Monoclinic Ti2IrPdSi4 from first principles

The starting structure is that of TiSi (Pnma), with 1/4 of the Ti replaced by Pd and 1/4 of the Ti replaced by Ir in one ordered arrangement.

The geometry is from PBEsol (420 eV cutoff) under symmetry constraints. Values from the machine-learned potential PET-OMat-S follow a separate relaxation.

Computing times, on virtual CPUs of a shared Intel Xeon (Granite Rapids) server
Method | k-points | One run
PBEsol | 9×11×6 | 2.5 min on 2 CPUs
r2SCAN+rVV10 | 9×11×6 | 4.3 min on 1 CPU
PET-OMat-S | n/a | under 1 s on 1 CPU
One run is the wall time to compute the 8-atom cell from scratch, at fixed geometry with those k-points, plus any analysis of its bands, orbitals and charges, which differs between methods.

The density of states is a broadened average over interpolated bands, and can be 20% or more from the value at the Fermi level itself.

Method | Formation energy (eV/atom) | Volume per atom (Å³) | Bulk modulus (GPa) | Density of states at E_F (states/eV per atom)
PBEsol | −0.589 | 14.18 | n/a | 0.45
PET-OMat-S | −0.506 | 14.66 | 154 | n/a

It has no band gap in PBEsol, and the states at the Fermi level are mainly Ti d.

At 0 K, PET-OMat-S finds it unstable, with imaginary vibration in a supercell of 64 atoms (down to 128i cm⁻¹).

The crystal is monoclinic (Pm). Its primitive cell in extended XYZ format, in Å:
8
Lattice="4.6918 0 -0.0604 0 3.7707 0 -0.081 0 6.412" pbc="T T T"
Si 3.877 1.885 3.39
Si 0.627 0 2.906
Si 1.625 0 6.122
Si 3.086 1.885 0.323
Ti 1.637 1.885 4.317
Ti 0.661 1.885 1.151
Pd 4.063 0 5.203
Ir 2.867 0 1.993